Relaxed structures: Cu2CdSnS2Te2

In Cu2CdSnS2Te2 at 2 GPa, every Sn atom was replaced by Si, Ti or Pb. Each began in the structure of Cu2CdSnS2Te2, and the atoms and the lattice relaxed at 2 GPa within its symmetry.

Cu2CdSnS2Te2 (Fmm2), at 2 GPa, relaxed in SG4 (VASP):
{"group": "Fmm2", "cell": {"a": 8.191, "b": 8.206, "c": 11.419}, "sites": [["Cd", "4a", 0, 0, 0.2056], ["Cu", "8b", 0.25, 0.25, 0.0026], ["S", "8d", 0.2379, 0, 0.5877], ["Sn", "4a", 0, 0, 0.7212], ["Te", "8c", 0, 0.2443, 0.3725]]}

Cu2CdSnS2Te2 (Fmm2), at 2 GPa, relaxed in r2SCAN+rVV10 (our DFT code):
{"group": "Fmm2", "cell": {"a": 8.223, "b": 8.253, "c": 11.463}, "sites": [["Cd", "4a", 0, 0, 0.2063], ["Cu", "8b", 0.25, 0.25, 0.0022], ["S", "8d", 0.2372, 0, 0.5891], ["Sn", "4a", 0, 0, 0.7212], ["Te", "8c", 0, 0.2458, 0.3712]]}

Cu2CdSnS2Te2 (Fmm2), at 2 GPa, relaxed in HSE06 (our DFT code):
{"group": "Fmm2", "cell": {"a": 8.259, "b": 8.372, "c": 11.522}, "sites": [["Cd", "4a", 0, 0, 0.2083], ["Cu", "8b", 0.25, 0.25, 0.0016], ["S", "8d", 0.2354, 0, 0.5915], ["Sn", "4a", 0, 0, 0.7212], ["Te", "8c", 0, 0.2481, 0.3683]]}

Cu2CdSiS2Te2 (Fmm2), at 2 GPa, relaxed in r2SCAN (our DFT code):
{"group": "Fmm2", "cell": {"a": 8.119, "b": 8.191, "c": 10.881}, "sites": [["Cd", "4a", 0, 0, 0.2089], ["Cu", "8b", 0.25, 0.25, 0.004], ["S", "8d", 0.2147, 0, 0.5974], ["Si", "4a", 0, 0, 0.7154], ["Te", "8c", 0, 0.2322, 0.8626]]}

Cu2CdSiS2Te2 (Fmm2), at 2 GPa, relaxed in PBEsol (our DFT code):
{"group": "Fmm2", "cell": {"a": 8.03, "b": 8.102, "c": 10.845}, "sites": [["Cd", "4a", 0, 0, 0.2084], ["Cu", "8b", 0.25, 0.25, 0.0048], ["S", "8d", 0.2169, 0, 0.5957], ["Si", "4a", 0, 0, 0.7157], ["Te", "8c", 0, 0.2336, 0.8636]]}

Cu2CdSiS2Te2 (Fmm2), at 2 GPa, relaxed in SG4 (VASP):
{"group": "Fmm2", "cell": {"a": 8.043, "b": 8.122, "c": 10.77}, "sites": [["Cd", "4a", 0, 0, 0.2069], ["Cu", "8b", 0.25, 0.25, 0.0056], ["S", "8d", 0.2153, 0, 0.5955], ["Si", "4a", 0, 0, 0.7157], ["Te", "8c", 0, 0.2336, 0.8638]]}

Cu2CdSiS2Te2 (Fmm2), at 2 GPa, relaxed in r2SCAN+rVV10 (our DFT code):
{"group": "Fmm2", "cell": {"a": 8.088, "b": 8.158, "c": 10.82}, "sites": [["Cd", "4a", 0, 0, 0.2076], ["Cu", "8b", 0.25, 0.25, 0.0044], ["S", "8d", 0.2148, 0, 0.5971], ["Si", "4a", 0, 0, 0.7159], ["Te", "8c", 0, 0.233, 0.8629]]}

Cu2CdSiS2Te2 (Fmm2), at 2 GPa, relaxed in HSE06 (our DFT code):
{"group": "Fmm2", "cell": {"a": 8.099, "b": 8.257, "c": 10.953}, "sites": [["Cd", "4a", 0, 0, 0.2124], ["Cu", "8b", 0.25, 0.25, 0.0036], ["S", "8d", 0.2146, 0, 0.5987], ["Si", "4a", 0, 0, 0.7151], ["Te", "8c", 0, 0.2302, 0.8602]]}

Cu2CdTiS2Te2 (Fmm2), at 2 GPa, relaxed in r2SCAN (our DFT code):
{"group": "Fmm2", "cell": {"a": 8.109, "b": 8.179, "c": 11.285}, "sites": [["Cd", "4a", 0, 0, 0.7827], ["Cu", "8b", 0.25, 0.25, 0.4955], ["S", "8c", 0, 0.2368, 0.4049], ["Te", "8d", 0.2291, 0, 0.1343], ["Ti", "4a", 0, 0, 0.2957]]}

Cu2CdTiS2Te2 (Fmm2), at 2 GPa, relaxed in PBEsol (our DFT code):
{"group": "Fmm2", "cell": {"a": 8.012, "b": 8.082, "c": 11.199}, "sites": [["Cd", "4a", 0, 0, 0.7803], ["Cu", "8b", 0.25, 0.25, 0.4949], ["S", "8c", 0, 0.2404, 0.4058], ["Te", "8d", 0.2267, 0, 0.1337], ["Ti", "4a", 0, 0, 0.2985]]}

Cu2CdTiS2Te2 (Fmm2), at 2 GPa, relaxed in SG4 (VASP):
{"group": "Fmm2", "cell": {"a": 8.038, "b": 8.083, "c": 11.143}, "sites": [["Cd", "4a", 0, 0, 0.7795], ["Cu", "8b", 0.25, 0.25, 0.4941], ["S", "8c", 0, 0.2409, 0.4063], ["Te", "8d", 0.2255, 0, 0.1337], ["Ti", "4a", 0, 0, 0.2998]]}

Cu2CdTiS2Te2 (Fmm2), at 2 GPa, relaxed in r2SCAN+rVV10 (our DFT code):
{"group": "Fmm2", "cell": {"a": 8.08, "b": 8.143, "c": 11.224}, "sites": [["Cd", "4a", 0, 0, 0.7824], ["Cu", "8b", 0.25, 0.25, 0.4952], ["S", "8c", 0, 0.2377, 0.4052], ["Te", "8d", 0.229, 0, 0.134], ["Ti", "4a", 0, 0, 0.2962]]}

Cu2CdTiS2Te2 (Fmm2), at 2 GPa, relaxed in HSE06 (our DFT code):
{"group": "Fmm2", "cell": {"a": 8.176, "b": 8.195, "c": 11.303}, "sites": [["Cd", "4a", 0, 0, 0.7808], ["Cu", "8b", 0.25, 0.25, 0.4961], ["S", "8c", 0, 0.2357, 0.4028], ["Te", "8d", 0.2272, 0, 0.1365], ["Ti", "4a", 0, 0, 0.296]]}

Cu2CdPbS2Te2 (Fmm2), at 2 GPa, relaxed in r2SCAN (our DFT code):
{"group": "Fmm2", "cell": {"a": 8.285, "b": 8.359, "c": 11.776}, "sites": [["Cd", "4a", 0, 0, 0.7934], ["Cu", "8b", 0.25, 0.25, 0.4997], ["Pb", "4a", 0, 0, 0.2783], ["S", "8c", 0, 0.2496, 0.4146], ["Te", "8d", 0.236, 0, 0.6236]]}

Cu2CdPbS2Te2 (Fmm2), at 2 GPa, relaxed in PBEsol (our DFT code):
{"group": "Fmm2", "cell": {"a": 8.152, "b": 8.279, "c": 11.762}, "sites": [["Cd", "4a", 0, 0, 0.794], ["Cu", "8b", 0.25, 0.25, 0.4997], ["Pb", "4a", 0, 0, 0.2786], ["S", "8c", 0, 0.2483, 0.9155], ["Te", "8d", 0.2331, 0, 0.6222]]}

Cu2CdPbS2Te2 (Fmm2), at 2 GPa, relaxed in SG4 (VASP):
{"group": "Fmm2", "cell": {"a": 8.177, "b": 8.279, "c": 11.7}, "sites": [["Cd", "4a", 0, 0, 0.7955], ["Cu", "8b", 0.25, 0.25, 0.4992], ["Pb", "4a", 0, 0, 0.2776], ["S", "8c", 0, 0.2495, 0.4157], ["Te", "8d", 0.2327, 0, 0.6224]]}

Cu2CdPbS2Te2 (Fmm2), at 2 GPa, relaxed in r2SCAN+rVV10 (our DFT code):
{"group": "Fmm2", "cell": {"a": 8.247, "b": 8.312, "c": 11.718}, "sites": [["Cd", "4a", 0, 0, 0.794], ["Cu", "8b", 0.25, 0.25, 0.4994], ["Pb", "4a", 0, 0, 0.2779], ["S", "8c", 0, 0.2492, 0.4148], ["Te", "8d", 0.2354, 0, 0.6236]]}

Cu2CdPbS2Te2 (Fmm2), at 2 GPa, relaxed in HSE06 (our DFT code):
{"group": "Fmm2", "cell": {"a": 8.333, "b": 8.395, "c": 11.668}, "sites": [["Cd", "4a", 0, 0, 0.2048], ["Cu", "8b", 0.25, 0.25, 0.0009], ["Pb", "4a", 0, 0, 0.725], ["S", "8d", 0.2421, 0, 0.5883], ["Te", "8c", 0, 0.2381, 0.3721]]}

Cu2CdPbS2Te2 (Fmm2), at 2 GPa, relaxed in LDA (CP2K):
{"group": "Fmm2", "cell": {"a": 8.133, "b": 8.201, "c": 11.642}, "sites": [["Cd", "4a", 0, 0, 0.7922], ["Cu", "8b", 0.25, 0.25, 0.4986], ["Pb", "4a", 0, 0, 0.2793], ["S", "8c", 0, 0.2487, 0.4151], ["Te", "8d", 0.2386, 0, 0.6244]]}
